Magnetic moments of Lu4Fe3C6 (R-3m)

The starting structure is that of Y4Fe3B6 (R-3m), with Y replaced by Lu, and B replaced by C.

VASP relaxed the atoms and the lattice in PBE, with PBE PAW potentials (C, Fe_pv, Lu_3), a 520 eV cutoff, Gaussian smearing of 0.1 eV and 6×6×6 k-points along the computed cell's own vectors. The spins are collinear and spin–orbit coupling is left out, so no moment has an orbital part. An atom's moment is the part within a sphere round it, so the atoms' moments needn't add up to the cell's. In a test, such moments on V to Ni lay typically 0.2 to 0.4 μB from measured ordered moments. In a test, a search of spin orders like the one below ended with antiparallel spins for three in four known antiferromagnets, and with parallel ones for seven in eight ferromagnets.

Computing times, on virtual CPUs of a shared Intel Xeon server
Method | k-points | Work | Runs | Total CPU time
PBE (VASP) | 6×6×6 | 1 cell of 13 atoms, relaxed | 10 | 15 h
A total includes any relaxation, mostly from another method's geometry, and further runs for band edges, spin states, other properties or references, whose cells and meshes can differ.

A machine-learned potential finds that the relaxed structure, once disturbed, distorts and gains about 219 meV per atom or more. The PBE formation energy is against the pure elements, each relaxed by the same method, and has no fitted corrections. In a test on known compounds, such values lay typically 0.05 eV per atom from measured enthalpies, and over 0.18 in one case of ten.

Net spin moment of the 13-atom cell: PBE gives 6.59 μB
Formation energy: PBE gives 0.479 eV/atom
Volume: PBE gives 13.52 Å³ per atom

In PBE the state given has parallel spins, and no gap or one of under 0.1 eV. Its spins started with sizes of 3 μB on Fe. The crystal was first relaxed from a start with parallel spins, and two other patterns of signs were then tried at that geometry. The first state is the one given. The nearest other had antiparallel spins that cancel, and lay 63 meV per atom of Fe above it. An order that wasn't tried may lie lower. The relaxation kept the symmetry of the atoms and their starting spins. Any distortions of under 0.02 Å were then averaged out.

As the formation energy is positive, the crystal is unstable against its elements in this method.

The crystal is trigonal, R-3m (No. 166, hexagonal axes), with a = 5.383 Å, c = 21.005 Å. These and the sites are of the conventional cell, and the computed one has 13 atoms.

Element | Site | Position | Spin moment in PBE (μB)
C | 18g | 0, 0.2693, 1/2 | 0.01
Fe | 3a | 0, 0, 0 | 2.96
Fe | 6c | 0, 0, 0.1133 | 2.18
Lu | 6c | 0, 0, 0.2422 | −0.14
Lu | 6c | 0, 0, 0.4021 | −0.15